Relaxed structures from a DFT study of As on O's site in MgAl2O4 (Fd-3m)

They can include metastable forms and reference structures, such as a clean host or a free molecule. Learned potentials proposed many of the starting structures, and made any amorphous part.

A periodic cell (Al24AsMg12O47, charge +3, net moment 2 μB), relaxed in DD-RSH-CAM:
84
Lattice="-8.0847 -4.0424 4.0424 -4.0424 4.0424 8.0847 -4.0424 8.0847 -4.0424" pbc="T T T"
Al -4.045 6.065 -1.981
Al -6.08 8.087 -1.961
O -5.94 6.173 -1.88
O -4.113 6.207 -0.101
O -5.915 8 -0.071
Al -2.051 2.072 -0.012
Al -7.94 4.075 0.041
Al -5.98 6.089 0.01
O -3.894 1.873 0.121
O -6.098 4.181 0.146
O -9.992 4.22 0.177
Mg -12.064 4.31 0.236
O -7.879 5.979 0.158
Mg -7.056 1.031 1.027
Mg -7.038 9.133 1.043
As -10.242 5.445 1.486
O -3.889 0.097 1.897
O -10.235 1.91 1.898
O -2.125 1.896 1.91
O -7.877 4.186 1.94
O -6.041 5.971 1.941
Al -4.005 2.01 2.036
Al -5.97 4.035 2.039
O -8.217 -0.097 2.102
O -5.91 2.141 2.125
O -12.261 3.916 2.143
O -4.108 3.913 2.143
Al -7.811 6.101 2.054
O -8.25 7.953 2.117
Mg -5.014 -1.007 3.036
Mg -9.102 3.056 3.039
Mg -4.972 7.09 3.092
O -10.031 7.904 3.829
O -8.244 -1.887 3.882
O -10.021 -0.098 3.91
O -5.915 3.934 3.946
O -8.256 6.173 3.883
Al -8.103 0.008 4.012
Al -6.083 2.035 3.974
O -4.147 2.141 3.967
Al -4.019 4.031 4.019
Al -8.108 8.09 4.03
O -6.177 0.124 4.126
O -7.997 1.908 4.126
Al -12.107 4.074 4.081
O -6.224 8.201 4.12
O -7.977 10.141 4.132
O -10.202 4.202 4.227
O -11.971 5.99 4.207
Al -10.094 6.073 4.307
Mg -7.081 5.05 5.042
Mg -11.1 1.022 5.067
Mg -11.114 9.099 5.067
O -7.958 0.095 5.917
O -6.257 1.916 5.86
O -8.011 8.226 5.895
Al -6.09 0.157 5.994
Al -8.143 2.034 6.03
O -12.007 4.214 6.009
Al -10.107 4.039 6.133
O -3.883 4.174 6.135
O -10.217 5.998 6.083
Al -12.136 6.095 6.141
O -5.979 6.201 6.146
Al -6.077 8.082 6.065
O -10.002 2.144 6.199
O -8.195 3.936 6.191
O -14.045 6.283 6.286
O -12.255 8.018 6.262
Mg -5.186 2.93 6.888
Mg -9.067 -1.029 7.052
Mg -9.019 7.099 7.135
O -8.168 2.13 7.956
O -9.985 3.924 8.001
O -12.279 6.25 8.041
Al -10.083 2.03 8.098
Al -8.077 4.03 8.089
Al -14.133 5.987 8.135
O -10.21 0.097 8.21
O -11.992 1.867 8.236
O -6.032 4.151 8.186
Al -10.067 0.06 10.031
O -10.191 1.914 9.993
Al -12.133 2.071 10.089
